Relaxed structures: ZnSiAs2

Hydrostatic pressure was applied to ZnSiAs2. The atoms and the lattice relaxed at each pressure.

ZnSiAs2 (R3m), relaxed in LDA (SIESTA):
{"group": "R3m", "cell": {"a": 3.938, "c": 19.032}, "sites": [["As", "3a", 0, 0, 0.3648], ["As", "3a", 0, 0, 0.8697], ["Si", "3a", 0, 0, 0.485], ["Zn", "3a", 0, 0, 0.0002]]}

ZnSiAs2 (R3m), at 1.5 GPa, relaxed in r2SCAN (our DFT code):
{"group": "R3m", "cell": {"a": 3.93, "c": 19.141}, "sites": [["As", "3a", 0, 0, 0.366], ["As", "3a", 0, 0, 0.869], ["Si", "3a", 0, 0, 0.4848], ["Zn", "3a", 0, 0, 0.9999]]}

ZnSiAs2 (R3m), at 1.5 GPa, relaxed in PBEsol (our DFT code):
{"group": "R3m", "cell": {"a": 3.921, "c": 19.041}, "sites": [["As", "3a", 0, 0, 0.1305], ["As", "3a", 0, 0, 0.6347], ["Si", "3a", 0, 0, 0.5148], ["Zn", "3a", 0, 0, 0.0003]]}

ZnSiAs2 (R3m), at 1.5 GPa, relaxed in HSE06 (our DFT code):
{"group": "R3m", "cell": {"a": 3.941, "c": 19.223}, "sites": [["As", "3a", 0, 0, 0.1315], ["As", "3a", 0, 0, 0.6336], ["Si", "3a", 0, 0, 0.5155], ["Zn", "3a", 0, 0, 0.9997]]}

ZnSiAs2 (R3m), at 3 GPa, relaxed in r2SCAN (our DFT code):
{"group": "R3m", "cell": {"a": 3.906, "c": 19.018}, "sites": [["As", "3a", 0, 0, 0.1308], ["As", "3a", 0, 0, 0.6341], ["Si", "3a", 0, 0, 0.515], ["Zn", "3a", 0, 0, 0.0004]]}

ZnSiAs2 (R3m), at 3 GPa, relaxed in PBEsol (our DFT code):
{"group": "R3m", "cell": {"a": 3.897, "c": 18.915}, "sites": [["As", "3a", 0, 0, 0.1304], ["As", "3a", 0, 0, 0.6349], ["Si", "3a", 0, 0, 0.5146], ["Zn", "3a", 0, 0, 0.0005]]}

ZnSiAs2 (R3m), at 3 GPa, relaxed in HSE06 (our DFT code):
{"group": "R3m", "cell": {"a": 3.917, "c": 19.09}, "sites": [["As", "3a", 0, 0, 0.3663], ["As", "3a", 0, 0, 0.8687], ["Si", "3a", 0, 0, 0.4847], ["Zn", "3a", 0, 0, 0.0001]]}

ZnSiAs2 (R3m), at 4.5 GPa, relaxed in r2SCAN (our DFT code):
{"group": "R3m", "cell": {"a": 3.884, "c": 18.906}, "sites": [["As", "3a", 0, 0, 0.3659], ["As", "3a", 0, 0, 0.8693], ["Si", "3a", 0, 0, 0.4851], ["Zn", "3a", 0, 0, 0.9994]]}

ZnSiAs2 (R3m), at 4.5 GPa, relaxed in PBEsol (our DFT code):
{"group": "R3m", "cell": {"a": 3.875, "c": 18.802}, "sites": [["As", "3a", 0, 0, 0.3651], ["As", "3a", 0, 0, 0.8698], ["Si", "3a", 0, 0, 0.4855], ["Zn", "3a", 0, 0, 0.9994]]}

ZnSiAs2 (R3m), at 4.5 GPa, relaxed in HSE06 (our DFT code):
{"group": "R3m", "cell": {"a": 3.895, "c": 18.971}, "sites": [["As", "3a", 0, 0, 0.3662], ["As", "3a", 0, 0, 0.8689], ["Si", "3a", 0, 0, 0.4848], ["Zn", "3a", 0, 0, 0.9998]]}

ZnSiAs2 (R3m), at 6 GPa, relaxed in r2SCAN (our DFT code):
{"group": "R3m", "cell": {"a": 3.863, "c": 18.804}, "sites": [["As", "3a", 0, 0, 0.1306], ["As", "3a", 0, 0, 0.6342], ["Si", "3a", 0, 0, 0.5147], ["Zn", "3a", 0, 0, 0.0008]]}

ZnSiAs2 (R3m), at 6 GPa, relaxed in PBEsol (our DFT code):
{"group": "R3m", "cell": {"a": 3.854, "c": 18.699}, "sites": [["As", "3a", 0, 0, 0.1301], ["As", "3a", 0, 0, 0.635], ["Si", "3a", 0, 0, 0.5144], ["Zn", "3a", 0, 0, 0.0008]]}

ZnSiAs2 (R3m), at 6 GPa, relaxed in HSE06 (our DFT code):
{"group": "R3m", "cell": {"a": 3.874, "c": 18.863}, "sites": [["As", "3a", 0, 0, 0.3661], ["As", "3a", 0, 0, 0.869], ["Si", "3a", 0, 0, 0.485], ["Zn", "3a", 0, 0, 0.9996]]}

ZnSiAs2 (R3m), at 6 GPa, relaxed in HSE12 (our DFT code):
{"group": "R3m", "cell": {"a": 3.868, "c": 18.855}, "sites": [["As", "3a", 0, 0, 0.3663], ["As", "3a", 0, 0, 0.8689], ["Si", "3a", 0, 0, 0.4849], ["Zn", "3a", 0, 0, 0.9996]]}

ZnSiAs2 (R3m), at 6 GPa, relaxed in LDA (SIESTA):
{"group": "R3m", "cell": {"a": 3.852, "c": 18.595}, "sites": [["As", "3a", 0, 0, 0.1301], ["As", "3a", 0, 0, 0.6355], ["Si", "3a", 0, 0, 0.5145], ["Zn", "3a", 0, 0, 0.0003]]}
